Orthorhombic Ni3Ag2Ga from first principles

This crystal was derived from Ni3Cu2Ga (Cmmm) by replacing Cu by Ag.

Structure relaxed by r2SCAN in the program VASP. Relaxed separately: PBEsol (VASP) and the machine-learned potential PET-OMat-S.

Computing times, on virtual CPUs of a shared Intel Xeon server
Method | k-points | One run
r2SCAN (VASP) | 10×10×11 | not given
r2SCAN (GPAW) | 10×10×11 | 7.9 min on 8 CPUs
PBEsol (VASP) | 10×10×11 | not given
HLE17 (VASP) | 10×10×11 | not given
PET-OMat-S | n/a | under 1 s on 1 CPU
One run is the wall time to compute the 6-atom cell from scratch, at fixed geometry with those k-points, plus any analysis of its bands, orbitals and charges, which differs between methods.

The cell's proportions changed by 39% as it relaxed. The properties listed below are for a state with no moment on Ni. The density of states is a broadened average over interpolated bands, and can be 20% or more from the value at the Fermi level itself.

The crystal is orthorhombic (Cmmm). Its primitive cell in extended XYZ format, in Å:
6
Lattice="0 2.1437 -6.4516 0 2.1437 6.4516 2.8559 0 0" pbc="T T T"
Ni 0 0 0
Ni 0 2.144 -1.889
Ni 0 2.144 1.889
Ag 1.428 2.144 -4.182
Ag 1.428 2.144 4.182
Ga 1.428 2.144 0

Method | Formation energy (eV/atom) | Volume per atom (Å³) | Density of states at E_F (states/eV per atom)
r2SCAN | 0.031 | 13.17 | 0.46
PBEsol | −0.027 | 12.92 | 0.49
PET-OMat-S | 0.001 | 13.55 | n/a

It has no band gap in r2SCAN, and the states at the Fermi level are mainly Ni d.

At 0 K, PET-OMat-S finds almost no stiffness against one strain. In r2SCAN it is unstable against its elements.